Triclinic MgHgGa2Al2S6Se2 from first principles

MgHgGa2Al2S6Se2 was derived from HgGaAlS3Se (P1) by replacing 50% of the Hg by Mg in an ordered pattern.

How was it computed?
The geometry is from r2SCAN (VASP, 450 eV cutoff). Single-point runs followed with the hybrid HSE06 (VASP).

Computing times, on virtual CPUs of a shared Intel Xeon server
Method | k-points | One run
r2SCAN (VASP) | 4×4×4 | not given
r2SCAN (GPAW) | 4×4×4 | 5.3 min on 6 CPUs
LAK (VASP) | 4×4×4 | not given
mTASK (VASP) | 4×4×4 | not given
revPBE0 (VASP) | 2×2×2 | not given
HSE06 (VASP) | 3×3×3 | not given
One run is the wall time to compute the 14-atom cell from scratch, at fixed geometry with those k-points, plus any analysis of its bands, orbitals and charges, which differs between methods. Semilocal runs correct the energies, forces and stresses of HSE06 (VASP) for a coarse k-mesh, and a single run's time leaves them out.

Spin-orbit coupling is left out of the properties listed below, though the crystal holds Hg. The formation energy's elemental references include the S8 molecule. The HSE06 k-mesh is coarse, which can put its gap about 0.05 eV off.

What does the calculation predict?
Band gap (eV): r2SCAN gives 2.25, HSE06 gives 2.87
Formation energy (eV/atom): r2SCAN gives −0.998
Volume per atom (Å³): r2SCAN gives 23.27
Harmonic-mean electron mass (m_e): r2SCAN gives 0.232, HSE06 gives 0.229

In r2SCAN the gap is direct in this ordered cell; the valence edge is mainly S p and Se p. revPBE0 typically makes a semiconductor's gap 0.6 eV too wide. The hybrid revPBE0 in the program VASP disagrees on the band gap, giving 3.64 eV.

What is known of its stability?
At 0 K, the machine-learned potential PET-OMat-S finds no imaginary vibration in a supercell of 56 atoms.

Where are the atoms?
The crystal is triclinic (P1). Its primitive cell in POSCAR format:
MgHgGa2Al2S6Se2
1.0
2.8726 -2.7473 5.1654
-2.7922 2.8979 5.1635
-5.4993 -5.6551 0.0143
Al S Ga Se Mg Hg
2 6 2 2 1 1
Direct
0.9974 0.4962 0.7542
0.495 0.9994 0.2568
0.1351 0.6112 0.9895
0.6296 0.0974 0.5001
0.1174 0.1415 0.7369
0.6304 0.6469 0.2312
0.1384 0.1203 0.2667
0.6441 0.6349 0.774
0.9926 0.0044 0.4997
0.4982 0.5077 0.0003
0.5979 0.1288 0.9975
0.0828 0.6237 0.4875
0.0068 0.9988 0.9995
0.5 0.5031 0.502